Relaxed structures: Sc3Zn2InO8

Biaxial strain was applied to Sc3Zn2InO8 in the (010) plane. Positive strain is tensile. Indices refer to the conventional cell of the ordered crystal (Cm). On the hexagonal axes of the simpler crystal in which Sc and In aren't told apart, (010) is of the type {11-20}. The atoms and the rest of the lattice relaxed, so that the only stress is the imposed one.

Sc3Zn2InO8 (Cm), +0.5% biaxial strain in the (010) plane, relaxed in PBE (VASP):
{"group": "Cm", "cell": {"a": 17.962, "b": 3.394, "c": 5.975, "beta": 96.14}, "sites": [["In", "2a", 0.0008, 0.5, 0.4993], ["O", "2a", 0.0601, 0.5, 0.8614], ["O", "2a", 0.0602, 0, 0.3479], ["O", "2a", 0.1795, 0, 0.0632], ["O", "2a", 0.1795, 0.5, 0.5628], ["O", "2a", 0.2997, 0.5, 0.9311], ["O", "2a", 0.3008, 0, 0.4304], ["O", "2a", 0.4451, 0.5, 0.6562], ["O", "2a", 0.4458, 0, 0.1381], ["Sc", "2a", 0.0029, 0, 0.001], ["Sc", "2a", 0.1785, 0.5, 0.894], ["Sc", "2a", 0.1799, 0, 0.3941], ["Zn", "2a", 0.3331, 0.5, 0.6117], ["Zn", "2a", 0.3342, 0, 0.1087]]}

Sc3Zn2InO8 (Cm), +1% biaxial strain in the (010) plane, relaxed in PBE (VASP):
{"group": "Cm", "cell": {"a": 18.051, "b": 3.378, "c": 6.005, "beta": 96.14}, "sites": [["In", "2a", 0.001, 0.5, 0.499], ["O", "2a", 0.0602, 0.5, 0.8618], ["O", "2a", 0.0603, 0, 0.3476], ["O", "2a", 0.1793, 0.5, 0.5644], ["O", "2a", 0.1796, 0, 0.0649], ["O", "2a", 0.2994, 0.5, 0.9297], ["O", "2a", 0.3005, 0, 0.4292], ["O", "2a", 0.4451, 0.5, 0.6559], ["O", "2a", 0.4457, 0, 0.1377], ["Sc", "2a", 0.0029, 0, 0.0008], ["Sc", "2a", 0.1784, 0.5, 0.8943], ["Sc", "2a", 0.1799, 0, 0.3944], ["Zn", "2a", 0.3333, 0.5, 0.6118], ["Zn", "2a", 0.3343, 0, 0.1085]]}

Sc3Zn2InO8 (Cm), +1.5% biaxial strain in the (010) plane, relaxed in PBE (VASP):
{"group": "Cm", "cell": {"a": 18.141, "b": 3.364, "c": 6.034, "beta": 96.14}, "sites": [["In", "2a", 0.0011, 0.5, 0.4986], ["O", "2a", 0.0603, 0.5, 0.8623], ["O", "2a", 0.0604, 0, 0.3473], ["O", "2a", 0.1792, 0.5, 0.5659], ["O", "2a", 0.1796, 0, 0.0665], ["O", "2a", 0.2992, 0.5, 0.9283], ["O", "2a", 0.3003, 0, 0.4282], ["O", "2a", 0.4451, 0.5, 0.6555], ["O", "2a", 0.4456, 0, 0.1372], ["Sc", "2a", 0.0029, 0, 0.0006], ["Sc", "2a", 0.1784, 0.5, 0.8947], ["Sc", "2a", 0.18, 0, 0.3948], ["Zn", "2a", 0.3335, 0.5, 0.6118], ["Zn", "2a", 0.3344, 0, 0.1083]]}

Sc3Zn2InO8 (Cm), +1.5% biaxial strain in the (010) plane, other dimensions held, relaxed in PBE (VASP):
{"group": "Cm", "cell": {"a": 18.141, "b": 3.41, "c": 6.034, "beta": 96.14}, "sites": [["In", "2a", 0.0011, 0.5, 0.4991], ["O", "2a", 0.0601, 0.5, 0.8623], ["O", "2a", 0.0601, 0, 0.3476], ["O", "2a", 0.1792, 0.5, 0.5637], ["O", "2a", 0.1794, 0, 0.0642], ["O", "2a", 0.2993, 0.5, 0.9302], ["O", "2a", 0.3004, 0, 0.4299], ["O", "2a", 0.4454, 0.5, 0.6556], ["O", "2a", 0.4459, 0, 0.1376], ["Sc", "2a", 0.003, 0, 0.001], ["Sc", "2a", 0.1784, 0.5, 0.8944], ["Sc", "2a", 0.1799, 0, 0.3944], ["Zn", "2a", 0.3334, 0.5, 0.6116], ["Zn", "2a", 0.3344, 0, 0.1083]]}
